Computed properties of AgH4MoNO4 (I-4)

This crystal was modelled from AgH4MoNS4 (I-4) by replacing S by O.

How was it computed?
We optimised the atoms and lattice with plane-wave HSE06+D3 in VASP, keeping the symmetry. We then ran MS2 (GPAW) on the result. For comparison we relaxed it with r2SCAN+D3(BJ) (our DFT code) and the machine-learned potential PET-OMAD-S+D3(BJ).

Computing times, on virtual CPUs of a shared AMD EPYC server
Method | k-points | One run
HSE06+D3 (VASP) | 2×2×2 | not given
r2SCAN+D3(BJ) (our DFT code) | 6×6×6 | 43 s on 1 CPU
MS2 (GPAW) | 6×6×6 | not given
rMGGAC (VASP) | 6×6×6 | not given
B1WC (VASP) | 3×3×3 | not given
PET-OMAD-S+D3(BJ) | n/a | 1 s on 1 CPU
One run is the wall time to compute the 11-atom cell from scratch, at fixed geometry with those k-points, plus any analysis of its bands, orbitals and charges, which differs between methods. Semilocal runs correct the energies, forces and stresses of HSE06+D3 (VASP) for a coarse k-mesh, and a single run's time leaves them out.

A machine-learned potential finds that this structure, once disturbed, distorts and gains at least 82 meV per atom. HSE06+D3 (VASP): In tests on layered crystals, this functional mostly had a layer's own lattice within 1%, but put the layers 2 to 3% too far apart. The HSE06+D3 k-mesh is coarse, which can put its gap about 0.1 eV off.

Where are the atoms?
{"space_group": "I-4 (No. 82)", "abc_angstrom": [7.083, 7.083, 5.978], "angles": [90, 90, 90], "sites": [["H", "8g", 0.1114, 0.4491, 0.1578], ["N", "2c", 0, 0.5, 0.25], ["O", "8g", 0.3532, 0.3583, 0.1693], ["Mo", "2b", 0, 0, 0.5], ["Ag", "2a", 0, 0, 0]]}

Ag has 4 O at 2.45 Å; Mo has 4 O at 1.76 Å.

What does the calculation predict?
Property | Method and value
Band gap (eV) | HSE06+D3 gives 4.52, r2SCAN+D3(BJ) gives 3.35, MS2 gives 2.98
Formation energy (eV/atom) | r2SCAN+D3(BJ) gives −1.003
Volume per atom (Å³) | HSE06+D3 gives 13.63, r2SCAN+D3(BJ) gives 12.58, PET-OMAD-S+D3(BJ) gives 12.12
Harmonic-mean electron mass (m_e) | r2SCAN+D3(BJ) gives 0.835
Highest TO phonon at Γ (cm⁻¹) | HSE06+D3 gives 3331, r2SCAN+D3(BJ) gives 3313, PET-OMAD-S+D3(BJ) gives 3175

In HSE06+D3 the gap is indirect; the valence edge is mainly O p and Ag d.

What is known of its stability?
At 0 K, HSE06+D3 finds it unstable, with imaginary vibration at the zone centre (down to 103i cm⁻¹).